Triclinic Be4Sn4P4Bi3Sb from first principles

Be4Sn4P4Bi3Sb was derived from BeSnPAs (Cc) by replacing As by Bi, then replacing 25% of the Bi by Sb in an ordered pattern.

Structure relaxed by HSE06 in our DFT code. Also run on that structure: SCAN+rVV10 (VASP). Relaxed separately: r2SCAN (our DFT code) and the machine-learned potential MACE-MPA-0.

Computing times, on virtual CPUs of a shared AMD EPYC server
Method | k-points | One run
HSE06 (our DFT code) | 5×5×4 | 2.7 min on 8 CPUs
HSE06 (VASP) | 2×2×2 | not given
r2SCAN (our DFT code) | 5×5×4 | 2.6 min on 2 CPUs
SCAN+rVV10 (VASP) | 5×5×4 | not given
HSE12 (VASP) | 3×3×2 | not given
MACE-MPA-0 | n/a | under 1 s on 1 CPU
One run is the wall time to compute the 16-atom cell from scratch, at fixed geometry with those k-points, plus any analysis of its bands, orbitals and charges, which differs between methods. Semilocal runs correct the energies, forces and stresses of HSE06 (VASP) for a coarse k-mesh, and a single run's time leaves them out.

Spin-orbit coupling is left out of the properties listed below, though the crystal holds Bi and Sb. The formation energy's elemental references include orthorhombic P. SCAN+rVV10 is the meta-GGA SCAN with nonlocal correlation for dispersion forces. SCAN+rVV10 typically makes a semiconductor's gap 0.8 eV too narrow.

Triclinic, P1 (No. 1), with a = 7.060 Å, b = 7.068 Å, c = 8.203 Å, α = 89.3°, β = 89.3°, γ = 71.0°
Be (0.592, 0.409, 0.482), (0.097, 0.912, 0.992), (0.648, 0.844, 0.232), (0.161, 0.340, 0.732)
P (0.775, 0.976, 0.035), (0.275, 0.476, 0.529), (0.727, 0.524, 0.281), (0.229, 0.023, 0.783)
Sb (0.275, 0.973, 0.233)
Bi (0.780, 0.467, 0.727), (0.219, 0.530, 0.976), (0.717, 0.029, 0.477)
Sn (0.110, 0.389, 0.279), (0.612, 0.889, 0.783), (0.140, 0.860, 0.530), (0.640, 0.358, 0.031)

Band gap (eV): HSE06 gives 0.44, r2SCAN gives 0.15, SCAN+rVV10 gives 0.02
Formation energy (eV/atom): HSE06 gives −0.062, r2SCAN gives −0.057, MACE-MPA-0 gives −0.018
Volume per atom (Å³): HSE06 gives 24.18, r2SCAN gives 24.45, MACE-MPA-0 gives 24.58
Bulk modulus (GPa): MACE-MPA-0 gives 53

In HSE06 the gap is indirect.

At 0 K, MACE-MPA-0 finds no imaginary vibration at the zone centre.